Computed properties of SnCd6Se5Te2 (R3m)

This crystal was modelled from MgZn6Se5Te2 (R3m; itself made from ZnSe by substitution) by replacing Zn by Cd, then replacing Mg by Sn.

VASP relaxed the cell in HSE06, with PBE PAW potentials (Se, Cd, Sn_d, Te_GW), a 450 eV cutoff, Gaussian smearing of 0.02 eV, 25% exact exchange screened at 0.2 1/Å, and energies, forces and stresses corrected to twice the k-points along each axis by r2SCAN's change. A copy was also relaxed with r2SCAN (VASP).

Computing times, on virtual CPUs of a shared Intel Xeon server
Method | k-points | One run
HSE06 (VASP) | 3×3×3 | 15 min on 16 CPUs
r2SCAN (VASP) | 6×6×6 | 3.9 min on 16 CPUs
One run is the wall time to compute the 14-atom cell from scratch, at fixed geometry with those k-points, plus any analysis of its bands, orbitals and charges, which differs between methods. Semilocal runs correct the energies, forces and stresses of HSE06 (VASP) for a coarse k-mesh, and a single run's time leaves them out.

A machine-learned potential finds that this structure, once disturbed, distorts and gains at least 27 meV per atom. Spin-orbit coupling is left out of the properties listed below, though the crystal holds Te. The HSE06 k-mesh is coarse, which can put its gap about 0.1 eV off.

Property | Method and value
Band gap (eV) | HSE06 gives 1.01, r2SCAN gives 0.67
Formation energy (eV/atom) | HSE06 gives −0.599, r2SCAN gives −0.591
Volume per atom (Å³) | HSE06 gives 31.73, r2SCAN gives 31.64
Harmonic-mean electron mass (m_e) | r2SCAN gives 0.121

In HSE06 the gap is indirect. PBEsol in the program VASP disagrees on the band gap, giving 0.26 eV.

At 0 K, the machine-learned potential PET-MAD-S 1.6 finds a vibration that is very soft or unstable.

The crystal is trigonal (R3m). Its primitive cell in extended XYZ format, in Å:
14
Lattice="-4.4043 0 0 -2.2022 -3.8142 0 0 2.5428 26.4398" pbc="T T T"
Sn -2.202 -1.271 3.397
Cd -2.202 -1.271 25.873
Cd -4.404 -2.543 7.892
Cd -4.404 0 11.855
Cd -2.202 -1.271 15.368
Cd -2.202 1.271 18.873
Cd -4.404 0 22.379
Se -2.202 -1.271 0.305
Se -2.202 -1.271 12.675
Se -2.202 1.271 16.181
Se -4.404 0 19.686
Se -2.202 -1.271 23.188
Te -4.404 -2.543 5.028
Te -4.404 0 8.99